Relaxed structures: Ca2Pd9Sb4

The amount of Y in Ca2Pd9Sb4 was varied, by putting it in place of one Ca atom in cells of 45 and 30 atoms. In each cell the atoms and the lattice relaxed.

Ca2Pd9Sb4 (P-3m1), relaxed in PBEsol:
{"group": "P-3m1", "cell": {"a": 4.476, "c": 16.083}, "sites": [["Ca", "2d", "1/3", "2/3", 0.2549], ["Pd", "1a", 0, 0, 0], ["Pd", "2c", 0, 0, 0.1685], ["Pd", "2c", 0, 0, 0.3537], ["Pd", "2d", "1/3", "2/3", 0.062], ["Pd", "2d", "1/3", "2/3", 0.4485], ["Sb", "2d", "1/3", "2/3", 0.6116], ["Sb", "2d", "1/3", "2/3", 0.8887]]}

Ca2Pd9Sb4 (P-3m1), relaxed in HSEsol:
{"group": "P-3m1", "cell": {"a": 4.454, "c": 16.138}, "sites": [["Ca", "2d", "1/3", "2/3", 0.2555], ["Pd", "1a", 0, 0, 0], ["Pd", "2c", 0, 0, 0.1682], ["Pd", "2c", 0, 0, 0.3565], ["Pd", "2d", "1/3", "2/3", 0.0643], ["Pd", "2d", "1/3", "2/3", 0.449], ["Sb", "2d", "1/3", "2/3", 0.6105], ["Sb", "2d", "1/3", "2/3", 0.8922]]}

Ca2Pd9Sb4 (P-3m1), relaxed in HSE06:
{"group": "P-3m1", "cell": {"a": 4.498, "c": 16.36}, "sites": [["Ca", "2d", "1/3", "2/3", 0.2557], ["Pd", "1a", 0, 0, 0], ["Pd", "2c", 0, 0, 0.1677], ["Pd", "2c", 0, 0, 0.3567], ["Pd", "2d", "1/3", "2/3", 0.0643], ["Pd", "2d", "1/3", "2/3", 0.4491], ["Sb", "2d", "1/3", "2/3", 0.6098], ["Sb", "2d", "1/3", "2/3", 0.893]]}

Y substituting for Ca in Ca2Pd9Sb4 (P-3m1), 16.7% Y, relaxed in r2SCAN (doubtful: the cells may differ in a second way, such as a distortion that only some of them made, so their differences needn't come from the stated change):
{"group": "P31m", "cell": {"a": 7.821, "c": 16.282}, "sites": [["Ca", "2b", "1/3", "2/3", 0.7472], ["Ca", "3c", 0, 0.6686, 0.2542], ["Pd", "1a", 0, 0, 0.5492], ["Pd", "1a", 0, 0, 0.9023], ["Pd", "2b", "1/3", "2/3", 0.5521], ["Pd", "2b", "1/3", "2/3", 0.9493], ["Pd", "3c", 0, 0.2812, 0.0026], ["Pd", "3c", 0, 0.3305, 0.6474], ["Pd", "3c", 0, 0.3305, 0.1686], ["Pd", "3c", 0, 0.3337, 0.3548], ["Pd", "3c", 0, 0.3372, 0.834], ["Pd", "3c", 0, 0.6247, 0.0574], ["Pd", "3c", 0, 0.6655, 0.4474], ["Sb", "1a", 0, 0, 0.106], ["Sb", "1a", 0, 0, 0.3877], ["Sb", "2b", "1/3", "2/3", 0.1202], ["Sb", "2b", "1/3", "2/3", 0.39], ["Sb", "3c", 0, 0.661, 0.8914], ["Sb", "3c", 0, 0.6652, 0.6093], ["Y", "1a", 0, 0, 0.7366]]}

Y substituting for Ca in Ca2Pd9Sb4 (P-3m1), 16.7% Y, relaxed in PBEsol (doubtful: the cells may differ in a second way, such as a distortion that only some of them made, so their differences needn't come from the stated change):
{"group": "P31m", "cell": {"a": 7.761, "c": 16.061}, "sites": [["Ca", "2b", "1/3", "2/3", 0.2526], ["Ca", "3c", 0, 0.3319, 0.7455], ["Pd", "1a", 0, 0, 0.0899], ["Pd", "1a", 0, 0, 0.4503], ["Pd", "2b", "1/3", "2/3", 0.0507], ["Pd", "2b", "1/3", "2/3", 0.4478], ["Pd", "3c", 0, 0.3342, 0.5524], ["Pd", "3c", 0, 0.3627, 0.9393], ["Pd", "3c", 0, 0.6664, 0.6456], ["Pd", "3c", 0, 0.6683, 0.169], ["Pd", "3c", 0, 0.669, 0.3527], ["Pd", "3c", 0, 0.6709, 0.8315], ["Pd", "3c", 0, 0.7024, 0.9994], ["Sb", "1a", 0, 0, 0.6134], ["Sb", "1a", 0, 0, 0.8992], ["Sb", "2b", "1/3", "2/3", 0.6112], ["Sb", "2b", "1/3", "2/3", 0.8792], ["Sb", "3c", 0, 0.3346, 0.3893], ["Sb", "3c", 0, 0.3411, 0.1096], ["Y", "1a", 0, 0, 0.2612]]}

Y substituting for Ca in Ca2Pd9Sb4 (P-3m1), 16.7% Y, relaxed in HSEsol (doubtful: the cells may differ in a second way, such as a distortion that only some of them made, so their differences needn't come from the stated change):
{"group": "P31m", "cell": {"a": 7.726, "c": 16.097}, "sites": [["Ca", "2b", "1/3", "2/3", 0.747], ["Ca", "3c", 0, 0.6679, 0.255], ["Pd", "1a", 0, 0, 0.5492], ["Pd", "1a", 0, 0, 0.9069], ["Pd", "2b", "1/3", "2/3", 0.5518], ["Pd", "2b", "1/3", "2/3", 0.947], ["Pd", "3c", 0, 0.2964, 0.9998], ["Pd", "3c", 0, 0.3294, 0.1675], ["Pd", "3c", 0, 0.3308, 0.6442], ["Pd", "3c", 0, 0.3337, 0.3577], ["Pd", "3c", 0, 0.3355, 0.8311], ["Pd", "3c", 0, 0.6405, 0.0635], ["Pd", "3c", 0, 0.6652, 0.4484], ["Sb", "1a", 0, 0, 0.0984], ["Sb", "1a", 0, 0, 0.3875], ["Sb", "2b", "1/3", "2/3", 0.1167], ["Sb", "2b", "1/3", "2/3", 0.3902], ["Sb", "3c", 0, 0.6609, 0.8941], ["Sb", "3c", 0, 0.6655, 0.61], ["Y", "1a", 0, 0, 0.7385]]}

Y substituting for Ca in Ca2Pd9Sb4 (P-3m1), 16.7% Y, relaxed in HSE06 (doubtful: the cells may differ in a second way, such as a distortion that only some of them made, so their differences needn't come from the stated change):
{"group": "P31m", "cell": {"a": 7.804, "c": 16.333}, "sites": [["Ca", "2b", "1/3", "2/3", 0.2531], ["Ca", "3c", 0, 0.6676, 0.7448], ["Pd", "1a", 0, 0, 0.0989], ["Pd", "1a", 0, 0, 0.4515], ["Pd", "2b", "1/3", "2/3", 0.0516], ["Pd", "2b", "1/3", "2/3", 0.4481], ["Pd", "3c", 0, 0.2879, 0.0003], ["Pd", "3c", 0, 0.3289, 0.8333], ["Pd", "3c", 0, 0.3306, 0.3559], ["Pd", "3c", 0, 0.3337, 0.642], ["Pd", "3c", 0, 0.3393, 0.1679], ["Pd", "3c", 0, 0.6362, 0.9367], ["Pd", "3c", 0, 0.6649, 0.5518], ["Sb", "1a", 0, 0, 0.6122], ["Sb", "1a", 0, 0, 0.9002], ["Sb", "2b", "1/3", "2/3", 0.6089], ["Sb", "2b", "1/3", "2/3", 0.8832], ["Sb", "3c", 0, 0.6619, 0.1043], ["Sb", "3c", 0, 0.6656, 0.3909], ["Y", "1a", 0, 0, 0.2636]]}

Y substituting for Ca in Ca2Pd9Sb4 (P-3m1), 25% Y, relaxed in r2SCAN:
30
Lattice="4.5074 0 0 -2.2537 3.9035 0 0 0 32.5643" pbc="T T T"
Pd 0 0 0.05
Pd 0 2.602 1.011
Sb 2.254 1.301 1.794
Pd 0 0 2.806
Y 0 2.602 4.145
Pd 0 0 5.643
Sb 2.254 1.301 6.346
Pd 0 2.602 7.289
Pd 2.254 1.301 8.984
Sb 0 2.602 9.936
Pd 0 0 10.514
Ca 2.254 1.301 12.127
Pd 0 0 13.551
Sb 0 2.602 14.475
Pd 2.254 1.301 15.274
Pd 0 0 16.283
Pd 0 2.602 17.282
Sb 2.254 1.301 18.084
Pd 0 0 19.015
Ca 0 2.602 20.434
Pd 0 0 22.039
Sb 2.254 1.301 22.625
Pd 0 2.602 23.59
Pd 2.254 1.301 25.268
Sb 0 2.602 26.229
Pd 0 0 26.819
Ca 2.254 1.301 28.414
Pd 0 0 29.868
Sb 0 2.602 30.75
Pd 2.254 1.301 31.538

Y substituting for Ca in Ca2Pd9Sb4 (P-3m1), 25% Y, relaxed in PBEsol:
30
Lattice="4.4778 0 0 -2.2389 3.8779 0 0 0 32.1281" pbc="T T T"
Pd 0 0 0.042
Pd 0 2.585 1.006
Sb 2.239 1.293 1.783
Pd 0 0 2.773
Y 0 2.585 4.09
Pd 0 0 5.583
Sb 2.239 1.293 6.24
Pd 0 2.585 7.188
Pd 2.239 1.293 8.861
Sb 0 2.585 9.818
Pd 0 0 10.372
Ca 2.239 1.293 11.963
Pd 0 0 13.352
Sb 0 2.585 14.273
Pd 2.239 1.293 15.063
Pd 0 0 16.062
Pd 0 2.585 17.057
Sb 2.239 1.293 17.851
Pd 0 0 18.773
Ca 0 2.585 20.16
Pd 0 0 21.748
Sb 2.239 1.293 22.305
Pd 0 2.585 23.273
Pd 2.239 1.293 24.93
Sb 0 2.585 25.895
Pd 0 0 26.461
Ca 2.239 1.293 28.035
Pd 0 0 29.448
Sb 0 2.585 30.335
Pd 2.239 1.293 31.117

Y substituting for Ca in Ca2Pd9Sb4 (P-3m1), 25% Y, relaxed in HSEsol:
30
Lattice="4.4559 0 0 -2.2279 3.8589 0 0 0 32.2178" pbc="T T T"
Pd 0 0 0.062
Pd 0 2.573 1.049
Sb 2.228 1.286 1.745
Pd 0 0 2.798
Y 0 2.573 4.109
Pd 0 0 5.619
Sb 2.228 1.286 6.263
Pd 0 2.573 7.212
Pd 2.228 1.286 8.867
Sb 0 2.573 9.822
Pd 0 0 10.342
Ca 2.228 1.286 11.974
Pd 0 0 13.384
Sb 0 2.573 14.365
Pd 2.228 1.286 15.062
Pd 0 0 16.102
Pd 0 2.573 17.136
Sb 2.228 1.286 17.838
Pd 0 0 18.82
Ca 0 2.573 20.226
Pd 0 0 21.855
Sb 2.228 1.286 22.387
Pd 0 2.573 23.35
Pd 2.228 1.286 24.997
Sb 0 2.573 25.955
Pd 0 0 26.494
Ca 2.228 1.286 28.112
Pd 0 0 29.553
Sb 0 2.573 30.482
Pd 2.228 1.286 31.178

Y substituting for Ca in Ca2Pd9Sb4 (P-3m1), 25% Y, relaxed in HSE06:
30
Lattice="4.4991 0 0 -2.2495 3.8963 0 0 0 32.6557" pbc="T T T"
Pd 0 0 0.074
Pd 0 2.598 1.072
Sb 2.25 1.299 1.763
Pd 0 0 2.842
Y 0 2.598 4.168
Pd 0 0 5.687
Sb 2.25 1.299 6.351
Pd 0 2.598 7.306
Pd 2.25 1.299 8.98
Sb 0 2.598 9.941
Pd 0 0 10.471
Ca 2.25 1.299 12.128
Pd 0 0 13.57
Sb 0 2.598 14.569
Pd 2.25 1.299 15.259
Pd 0 0 16.319
Pd 0 2.598 17.367
Sb 2.25 1.299 18.063
Pd 0 0 19.068
Ca 0 2.598 20.504
Pd 0 0 22.154
Sb 2.25 1.299 22.703
Pd 0 2.598 23.67
Pd 2.25 1.299 25.338
Sb 0 2.598 26.299
Pd 0 0 26.851
Ca 2.25 1.299 28.494
Pd 0 0 29.972
Sb 0 2.598 30.915
Pd 2.25 1.299 31.608
